Computed properties of TaW2ReS8 (P2/m)

This crystal was modelled from TaMo2ReS8 (P2/m; itself made from MoS2 by substitution) by replacing Mo by W.

We optimised the atoms and lattice with plane-wave r2SCAN+D3(BJ) in VASP, keeping the symmetry.

Computing times, on virtual CPUs of a shared Intel Xeon server
Method | k-points | One run
r2SCAN+D3(BJ) (VASP) | 6×10×3 | not given
r2SCAN+D3(BJ) (GPAW) | 6×10×3 | 4.7 min on 8 CPUs
r2SCAN (VASP) | 6×10×3 | not given
One run is the wall time to compute the 12-atom cell from scratch, at fixed geometry with those k-points, plus any analysis of its bands, orbitals and charges, which differs between methods.

A machine-learned potential finds that this structure, once disturbed, distorts and gains at least 115 meV per atom. The formation energy's elemental references include the S8 molecule. The density of states is a broadened average over interpolated bands, and can be 20% or more from the value at the Fermi level itself.

The crystal is monoclinic (P2/m). Its primitive cell in extended XYZ format, in Å:
12
Lattice="5.6017 0 0.0084 0 3.2371 0 -1.8492 0 12.0364" pbc="T T T"
S 0.02 0 4.495
S 1.891 0 1.553
S -0.897 1.619 10.47
S 0.946 1.619 7.549
S 1.861 0 10.492
S 3.733 0 7.55
S 2.807 1.619 4.495
S 4.65 1.619 1.575
W -0.925 1.619 6.018
W 2.801 1.619 0.004
Ta 0 0 0
Re 1.876 0 6.022

Method | Formation energy (eV/atom) | Volume per atom (Å³) | Density of states within 0.4 eV of E_F (states/eV per atom)
r2SCAN+D3(BJ) | −0.727 | 18.19 | 0.49

It has no band gap in r2SCAN+D3(BJ), and the states at the Fermi level are mainly S p, W d and Re d.